Relaxed structures: LiCoO2

Films of LiCoO2 with (11-20) faces were cut to different thicknesses. Each has the bulk's composition, and bare surfaces. The in-plane lattice was held at the bulk's, and all atoms relaxed.

The (11-20) surface of LiCoO2 (P63mc), 4.2 Å film, relaxed in PBEsol (Quantum ESPRESSO):
24
Lattice="9.3947 0 0 0 4.8515 0 0 0 15.8013" pbc="T T F"
O 8.421 0.414 6.589
Li 2.228 0.89 6.551
O 0.999 2.326 6.58
O 5.697 2.525 6.58
Li 6.926 3.962 6.551
O 3.724 4.438 6.589
Co 4.721 1.04 6.677
Co 0.023 3.811 6.677
O 5.791 0.073 7.901
Co 9.377 1.423 7.901
Li 6.975 1.56 7.901
O 3.582 1.898 7.901
O 8.28 2.953 7.901
Li 2.278 3.292 7.901
Co 4.68 3.429 7.901
O 1.094 4.779 7.901
Co 4.721 1.04 9.124
Co 0.023 3.811 9.124
O 8.421 0.414 9.212
O 0.999 2.326 9.222
O 5.697 2.525 9.222
O 3.724 4.438 9.212
Li 2.228 0.89 9.251
Li 6.926 3.962 9.251

The (11-20) surface of LiCoO2 (P63mc), 5.6 Å film, relaxed in PBEsol (Quantum ESPRESSO):
32
Lattice="9.3947 0 0 0 4.8515 0 0 0 17.202" pbc="T T F"
O 8.374 0.407 6.576
Co 4.695 1.105 6.593
O 0.996 2.232 6.551
O 5.693 2.619 6.551
Co 9.392 3.747 6.593
O 3.676 4.444 6.576
Li 2.242 0.856 6.796
Li 6.94 3.996 6.796
Li 7.045 1.555 7.408
Li 2.348 3.297 7.408
O 5.677 0.235 7.878
Co 9.388 1.337 7.868
O 3.692 1.936 7.877
O 8.39 2.915 7.877
Co 4.691 3.515 7.868
O 0.979 4.617 7.878
O 8.39 0.489 9.325
Co 4.691 1.089 9.334
O 0.979 2.191 9.324
O 5.677 2.66 9.324
Co 9.388 3.763 9.334
O 3.692 4.362 9.325
Li 2.348 0.871 9.794
Li 7.045 3.981 9.794
Li 6.94 1.57 10.406
Li 2.242 3.282 10.406
Co 9.392 1.321 10.609
O 3.676 2.018 10.626
O 8.374 2.833 10.626
Co 4.695 3.53 10.609
O 5.693 0.193 10.651
O 0.996 4.658 10.651

The (11-20) surface of LiCoO2 (P63mc), 7.0 Å film, relaxed in PBEsol (Quantum ESPRESSO):
40
Lattice="9.3947 0 0 0 4.8515 0 0 0 18.6027" pbc="T T F"
O 8.369 0.469 6.589
Li 2.222 0.836 6.608
Co 4.713 1.036 6.59
O 1.018 2.302 6.564
O 5.715 2.55 6.564
Co 0.015 3.815 6.59
Li 6.92 4.015 6.608
O 3.672 4.383 6.589
Li 7.004 1.582 7.711
Li 2.307 3.269 7.711
O 5.692 0.136 7.895
Co 9.385 1.427 7.861
O 3.699 1.826 7.912
O 8.396 3.026 7.912
Co 4.687 3.425 7.861
O 0.995 4.715 7.895
O 8.385 0.613 9.301
Li 2.281 0.795 9.301
Co 4.702 0.991 9.301
O 1 2.258 9.301
O 5.698 2.594 9.301
Co 0.005 3.861 9.301
Li 6.978 4.056 9.301
O 3.688 4.239 9.301
O 5.692 0.136 10.707
Co 9.385 1.427 10.742
O 3.699 1.826 10.69
O 8.396 3.026 10.69
Co 4.687 3.425 10.742
O 0.995 4.715 10.707
Li 7.004 1.582 10.891
Li 2.307 3.269 10.891
O 8.369 0.469 12.014
Li 2.222 0.836 11.995
Co 4.713 1.036 12.013
O 1.018 2.302 12.038
O 5.715 2.55 12.038
Co 0.015 3.815 12.013
Li 6.92 4.015 11.995
O 3.672 4.383 12.014
